Relaxed structures from a DFT study of O on As's site in GaAs (F-43m); neutral, O relaxed off the site

They can include metastable forms, forms that only their symmetry keeps from distorting, and reference structures, such as a clean host or a free molecule. Many lattices were held, and may come from another functional.

A supercell with the defect (31 As, 32 Ga and 1 O atoms, net moment 1 μB), relaxed in r2SCAN:
64
Lattice="0 11.3437 0 -11.3437 0 0 0 0 11.3437" pbc="T T T"
Ga -5.688 0.017 0.002
Ga -8.511 2.831 0.005
Ga -11.325 5.654 0.002
Ga -2.816 8.526 -0.001
Ga -11.221 0.122 0.272
As -4.252 1.418 1.418
As -1.332 4.162 1.42
As -7.073 4.269 1.395
As -9.924 7.09 1.418
As -4.235 7.107 1.427
As -7.18 10.01 1.42
As -1.405 9.937 1.451
O -10.247 1.095 1.742
Ga -8.777 0.121 2.715
Ga -11.221 2.565 2.715
Ga -5.688 2.834 2.819
Ga -2.801 5.624 2.827
Ga -8.509 5.653 2.819
Ga -5.719 8.542 2.827
Ga -0.014 8.485 2.851
Ga -2.857 11.328 2.851
As -7.18 1.416 4.17
As -1.405 1.385 4.243
As -9.926 4.162 4.17
As -4.255 4.238 4.242
As -7.104 7.088 4.242
As -9.957 9.937 4.243
As -1.424 7.063 4.261
As -4.279 9.918 4.261
Ga -5.719 0.009 5.638
Ga -11.333 5.624 5.638
Ga -8.504 2.838 5.662
Ga -2.816 2.837 5.654
Ga -5.664 5.678 5.653
Ga -8.506 8.526 5.653
Ga -2.841 8.502 5.678
Ga -0.014 11.329 5.695
As -9.924 1.418 7.09
As -4.235 1.409 7.072
As -1.404 4.238 7.092
As -7.081 4.261 7.072
As -9.933 7.107 7.072
As -4.254 7.088 7.092
As -7.104 9.938 7.092
As -1.424 9.918 7.117
Ga -8.509 0.017 8.526
Ga -11.326 2.834 8.526
Ga -5.647 2.851 8.485
Ga -8.492 5.695 8.485
Ga -2.816 5.678 8.501
Ga -5.664 8.526 8.501
Ga -2.8 0.009 8.556
Ga -11.333 8.542 8.556
As -7.073 1.441 9.911
As -9.901 4.269 9.911
As -4.235 4.261 9.919
As -7.081 7.107 9.919
As -1.404 7.088 9.941
As -4.255 9.938 9.941
As -1.332 1.416 10.018
As -9.926 10.01 10.018
Ga -2.824 2.838 11.341
Ga -5.647 5.695 11.329
Ga -8.504 8.518 11.341

A supercell with the defect (107 As, 108 Ga and 1 O atoms, net moment 1 μB), relaxed in r2SCAN:
216
Lattice="0 17.0155 0 -17.0155 0 0 0 0 17.0155" pbc="T T T"
Ga -5.671 0.004 0.007
Ga -14.204 2.812 0.024
Ga -2.824 2.835 0.001
Ga -5.663 5.669 0.002
Ga -8.496 8.519 -0.001
Ga -2.829 8.499 0.002
Ga -17.012 11.345 0.007
Ga -11.347 11.352 0.002
Ga -5.663 11.353 0.003
Ga -14.181 14.191 0.002
Ga -8.517 14.187 0.002
Ga -2.821 14.194 0.004
Ga -16.897 0.118 0.281
As -9.934 1.424 1.412
As -4.247 1.413 1.423
As -1.321 4.149 1.415
As -12.751 4.265 1.389
As -7.088 4.252 1.417
As -15.592 7.081 1.412
As -9.915 7.1 1.414
As -4.217 7.053 1.423
As -12.764 9.928 1.417
As -7.081 9.935 1.423
As -1.416 9.921 1.419
As -15.603 12.769 1.423
As -9.962 12.798 1.423
As -4.244 12.772 1.424
As -7.094 15.6 1.419
As -12.866 15.695 1.415
As -1.412 15.603 1.454
O -15.948 1.068 1.769
Ga -14.46 0.118 2.718
Ga -16.897 2.555 2.718
Ga -8.516 0.008 2.829
Ga -11.365 2.843 2.817
Ga -5.671 2.829 2.832
Ga -2.772 5.607 2.827
Ga -14.173 5.65 2.817
Ga -8.513 5.666 2.831
Ga -17.008 8.5 2.829
Ga -11.349 8.503 2.831
Ga -5.658 8.487 2.831
Ga -14.187 11.345 2.832
Ga -2.841 11.333 2.836
Ga -8.528 11.357 2.831
Ga -11.409 14.243 2.827
Ga -5.682 14.175 2.836
Ga -0.023 14.158 2.859
Ga -2.858 16.992 2.859
As -12.866 1.421 4.157
As -1.412 1.382 4.248
As -15.595 4.149 4.157
As -9.938 4.246 4.246
As -4.243 4.243 4.245
As -12.77 7.077 4.246
As -7.091 7.082 4.249
As -1.406 7.071 4.242
As -9.934 9.925 4.249
As -12.773 12.772 4.245
As -15.634 15.603 4.248
As -9.944 15.61 4.242
As -7.094 1.417 4.252
As -15.599 9.921 4.252
As -4.256 9.913 4.254
As -1.434 12.741 4.27
As -7.102 12.76 4.254
As -4.275 15.582 4.27
Ga -11.409 0.009 5.608
Ga -17.007 5.607 5.608
Ga -5.682 0 5.677
Ga -14.181 2.835 5.66
Ga -8.517 2.835 5.665
Ga -2.821 2.832 5.657
Ga -11.347 5.669 5.666
Ga -5.665 5.666 5.663
Ga -14.181 8.499 5.665
Ga -8.508 8.507 5.664
Ga -2.83 8.492 5.666
Ga -5.677 11.338 5.67
Ga 0 11.333 5.677
Ga -11.35 11.35 5.663
Ga -14.184 14.194 5.657
Ga -8.523 14.185 5.666
Ga -2.846 14.169 5.682
Ga -0.023 16.992 5.694
As -15.603 1.413 7.083
As -9.962 1.413 7.053
As -4.244 1.412 7.08
As -12.766 4.249 7.083
As -7.088 4.247 7.081
As -1.409 4.243 7.079
As -15.602 7.053 7.053
As -9.927 7.089 7.082
As -4.251 7.082 7.087
As -12.768 9.928 7.081
As -7.094 9.922 7.089
As -1.418 9.913 7.092
As -15.603 12.772 7.08
As -9.934 12.764 7.087
As -4.263 12.753 7.099
As -12.773 15.607 7.079
As -7.102 15.597 7.092
As -1.434 15.582 7.111
Ga -14.187 0.004 8.507
Ga -8.528 0.005 8.494
Ga -2.841 0 8.518
Ga -17.012 2.829 8.507
Ga -11.347 2.834 8.499
Ga -5.663 2.833 8.499
Ga -14.181 5.669 8.499
Ga -8.503 5.672 8.498
Ga -2.827 5.666 8.501
Ga -17.01 8.487 8.494
Ga -11.344 8.512 8.498
Ga -5.669 8.506 8.505
Ga -8.51 11.347 8.505
Ga -2.834 11.338 8.513
Ga -14.182 11.353 8.499
Ga -11.35 14.189 8.501
Ga -5.677 14.182 8.513
Ga 0 14.175 8.518
As -12.764 1.419 9.924
As -7.081 1.413 9.917
As -1.416 1.417 9.93
As -4.245 4.247 9.924
As -15.597 4.252 9.924
As -9.921 4.252 9.914
As -12.763 7.094 9.914
As -7.086 7.088 9.922
As -1.413 7.082 9.927
As -15.602 9.935 9.917
As -9.927 9.929 9.922
As -4.253 9.922 9.93
As -12.768 12.771 9.924
As -7.094 12.762 9.93
As -1.418 12.76 9.938
As -15.599 15.6 9.93
As -9.934 15.603 9.927
As -4.256 15.597 9.938
Ga -11.349 0.005 11.349
Ga -14.177 2.838 11.344
Ga -8.496 2.837 11.332
Ga -17.01 5.666 11.349
Ga -11.337 5.679 11.33
Ga -5.662 5.672 11.339
Ga -14.178 8.519 11.332
Ga -8.503 8.513 11.339
Ga -2.828 8.507 11.344
Ga -5.669 11.347 11.346
Ga -11.344 11.353 11.339
Ga -8.508 14.187 11.344
Ga -17.008 0.008 11.352
Ga -5.658 0.005 11.364
Ga -2.829 2.834 11.353
Ga -17.01 11.357 11.364
Ga -14.181 14.187 11.353
Ga -2.83 14.185 11.359
As -12.752 4.263 12.749
As -15.592 1.424 12.77
As -9.915 1.422 12.751
As -4.217 1.413 12.798
As -1.41 4.246 12.774
As -7.078 4.252 12.757
As -15.594 7.1 12.751
As -9.92 7.095 12.756
As -4.246 7.089 12.763
As -12.763 9.937 12.757
As -7.086 9.929 12.763
As -1.413 9.925 12.77
As -15.602 12.798 12.798
As -9.927 12.769 12.763
As -4.251 12.764 12.77
As -12.77 15.606 12.774
As -7.091 15.603 12.77
As -1.406 15.61 12.78
Ga -14.173 0.019 14.201
Ga -8.513 0.005 14.185
Ga -2.772 0.009 14.245
Ga -16.997 2.843 14.201
Ga -5.663 2.834 14.183
Ga -11.329 2.853 14.165
Ga -14.163 5.687 14.165
Ga -8.494 5.679 14.173
Ga -2.83 5.669 14.183
Ga -17.01 8.503 14.185
Ga -11.337 8.521 14.173
Ga -5.662 8.512 14.18
Ga -14.181 11.352 14.183
Ga -8.503 11.353 14.18
Ga -2.827 11.35 14.185
Ga -17.007 14.243 14.245
Ga -11.347 14.186 14.183
Ga -5.665 14.189 14.185
As -12.751 1.447 15.587
As -7.088 1.419 15.6
As -4.247 4.249 15.602
As -15.568 4.265 15.587
As -9.913 4.263 15.589
As -12.753 7.102 15.588
As -7.078 7.094 15.599
As -1.41 7.077 15.606
As -15.597 9.928 15.6
As -9.921 9.937 15.599
As -4.245 9.928 15.604
As -12.766 12.769 15.602
As -7.088 12.771 15.604
As -1.409 12.772 15.609
As -9.938 15.606 15.606
As -4.243 15.607 15.609
As -1.321 1.421 15.702
As -15.595 15.695 15.702
Ga -11.365 0.019 17.009
Ga -8.508 2.838 17.013
Ga -16.997 5.65 17.009
Ga -11.329 5.687 16.999
Ga -14.177 8.507 17.013

A supercell with the defect (31 As, 32 Ga and 1 O atoms, net moment 1 μB), relaxed in HSE06 with r2SCAN's correction to the forces for the k-mesh:
64
Lattice="0 11.3332 0 -11.3332 0 0 0 0 11.3332" pbc="T T T"
Ga -5.686 0.015 0.004
Ga -2.824 2.834 -0.001
Ga -11.318 5.648 0.004
Ga -8.499 8.509 -0.001
Ga -2.815 8.518 0.001
Ga -11.212 0.121 0.272
As -4.249 1.416 1.417
As -1.333 4.158 1.42
As -7.066 4.267 1.395
As -9.917 7.084 1.417
As -4.232 7.101 1.426
As -1.405 9.928 1.449
As -7.176 10 1.419
O -10.244 1.09 1.744
Ga -8.771 0.121 2.713
Ga -11.212 2.562 2.713
Ga -5.686 2.829 2.818
Ga -8.504 5.647 2.818
Ga -2.801 5.618 2.825
Ga -5.716 8.533 2.825
Ga -0.017 8.476 2.85
Ga -2.857 11.316 2.85
As -7.176 1.414 4.166
As -1.405 1.384 4.239
As -9.919 4.158 4.167
As -4.252 4.234 4.238
As -7.099 7.081 4.238
As -9.949 9.928 4.239
As -1.424 7.056 4.258
As -4.278 9.909 4.258
Ga -5.716 0.009 5.634
Ga -2.815 2.832 5.649
Ga -11.324 5.618 5.634
Ga -5.661 5.672 5.649
Ga -8.501 8.518 5.649
Ga -8.499 2.834 5.658
Ga -2.84 8.493 5.674
Ga -0.016 11.317 5.69
As -9.917 1.416 7.083
As -4.232 1.408 7.066
As -1.405 4.234 7.086
As -7.077 4.257 7.066
As -9.926 7.101 7.066
As -4.252 7.081 7.086
As -7.099 9.929 7.086
As -1.424 9.909 7.111
Ga -8.504 0.015 8.519
Ga -2.801 0.009 8.549
Ga -11.318 2.829 8.519
Ga -5.643 2.847 8.477
Ga -8.486 5.69 8.477
Ga -2.815 5.672 8.495
Ga -11.324 8.533 8.549
Ga -5.661 8.518 8.495
As -7.066 1.439 9.9
As -9.894 4.267 9.9
As -4.233 4.257 9.91
As -7.077 7.101 9.91
As -1.405 7.081 9.933
As -4.252 9.929 9.933
As -1.333 1.414 10.009
As -9.919 10 10.009
Ga -8.494 2.839 11.328
Ga -5.643 5.69 11.32

A supercell with the defect (31 As, 32 Ga and 1 O atoms, net moment 1 μB), relaxed in PBEsol with r2SCAN's correction to the forces for the k-mesh:
64
Lattice="0 11.3667 0 -11.3667 0 0 0 0 11.3667" pbc="T T T"
Ga -2.845 2.833 0.009
Ga -5.717 5.649 0.005
Ga -0.012 5.671 0.011
Ga -8.534 8.522 0.009
Ga -2.827 8.539 0.008
Ga -5.695 11.355 0.011
Ga -11.188 0.179 0.163
Ga -8.69 2.676 0.165
As -4.269 1.412 1.43
O -9.902 1.466 1.376
As -7.171 4.196 1.434
As -1.375 4.197 1.429
As -9.955 7.097 1.43
As -4.277 7.089 1.429
As -7.169 9.992 1.429
As -1.365 10.002 1.412
Ga -8.687 0.179 2.663
Ga -11.189 2.68 2.664
Ga -2.819 5.656 2.846
Ga -5.711 8.548 2.846
Ga -0.005 8.537 2.846
Ga -2.83 11.362 2.847
Ga -5.695 2.831 2.854
Ga -8.536 5.671 2.854
As -7.169 1.413 4.217
As -1.365 1.43 4.207
As -9.954 4.197 4.217
As -9.936 10.002 4.207
As -4.263 4.255 4.262
As -7.112 7.104 4.262
As -1.419 7.102 4.261
As -4.265 9.948 4.261
Ga -8.534 2.833 5.687
Ga -2.827 2.834 5.669
Ga -5.688 5.679 5.688
Ga -0.004 5.656 5.661
Ga -8.533 8.539 5.669
Ga -2.846 8.521 5.688
Ga -5.711 11.363 5.661
Ga -0.004 11.362 5.672
As -9.955 1.412 7.111
As -4.277 1.413 7.12
As -7.114 4.253 7.11
As -1.42 4.255 7.105
As -9.954 7.089 7.119
As -4.266 7.1 7.108
As -7.112 9.947 7.105
As -1.419 9.948 7.106
Ga -0.012 2.831 8.537
Ga -2.846 5.679 8.53
Ga -5.688 8.521 8.53
Ga -8.536 11.355 8.538
Ga -5.717 2.837 8.559
Ga -8.53 5.649 8.559
Ga -0.004 8.548 8.553
Ga -2.819 11.362 8.553
As -7.171 1.408 10.013
As -1.375 1.413 10.011
As -9.959 4.196 10.013
As -4.268 4.253 9.956
As -7.114 7.099 9.956
As -1.42 7.103 9.954
As -4.263 9.947 9.954
As -9.954 9.992 10.012
